Computed properties of TaWRe2P4 (Fmm2)

TaWRe2P4 was modelled from TaWMo2P4 (Fmm2; itself made from MoP by substitution) by replacing Mo by Re.

r2SCAN: meta-GGA DFT, gave the structure
HSE06: hybrid DFT, relaxed for itself
PBEsol: plane-wave DFT, relaxed for itself
PET-OMat-S: machine-learned potential, relaxed for itself

Computing times, on virtual CPUs of a shared AMD EPYC server
Method | k-points | One run
r2SCAN | 10×10×10 | 2.4 min on 1 CPU
PBEsol | 10×10×10 | 1.7 min on 1 CPU
r2SCAN+SOC | 10×10×10 | 1.7 min on 4 CPUs
HSE06 | 8×8×8 | 67 s on 8 CPUs
PET-OMat-S | n/a | under 1 s on 1 CPU
One run is the wall time to compute the 8-atom cell from scratch, at fixed geometry with those k-points, plus any analysis of its bands, orbitals and charges, which differs between methods.

The formation energy's elemental references include orthorhombic P. HSE06 tends to make a metal's bands too wide and its moments too large, so a GGA is often nearer to measurement. The density of states is a broadened average over interpolated bands, and can be 20% or more from the value at the Fermi level itself.

{"space_group": "Fmm2 (No. 42)", "abc_angstrom": [6.352, 6.487, 11.254], "angles": [90, 90, 90], "sites": [["P", "8b", 0.25, 0.25, 0.0845], ["P", "8d", 0.2549, 0, 0.3324], ["Re", "8c", 0, 0.2436, 0.2497], ["Ta", "4a", 0, 0, 0.4998], ["W", "4a", 0, 0, 0.0004]]}

Property | Method and value
Formation energy (eV/atom) | r2SCAN gives −0.434, HSE06 gives −0.479, PBEsol gives −0.480, PET-OMat-S gives −0.413
Volume per atom (Å³) | r2SCAN gives 14.49, HSE06 gives 14.28, PBEsol gives 14.24, PET-OMat-S gives 14.68
Bulk modulus (GPa) | PBEsol gives 250, PET-OMat-S gives 215
Density of states at E_F (states/eV per atom) | r2SCAN gives 0.43, HSE06 gives 0.33, PBEsol gives 0.51
Shear modulus (GPa) | PBEsol gives 96, PET-OMat-S gives 113
Debye temperature from elasticity (K) | PBEsol gives 382, PET-OMat-S gives 412
Highest phonon at Γ (cm⁻¹) | PBEsol gives 433, PET-OMat-S gives 431

It has no band gap in r2SCAN. It has none in HSE06 either.

At 0 K, PBEsol finds an imaginary vibration in a supercell of 216 atoms, which may only come from too few k-points.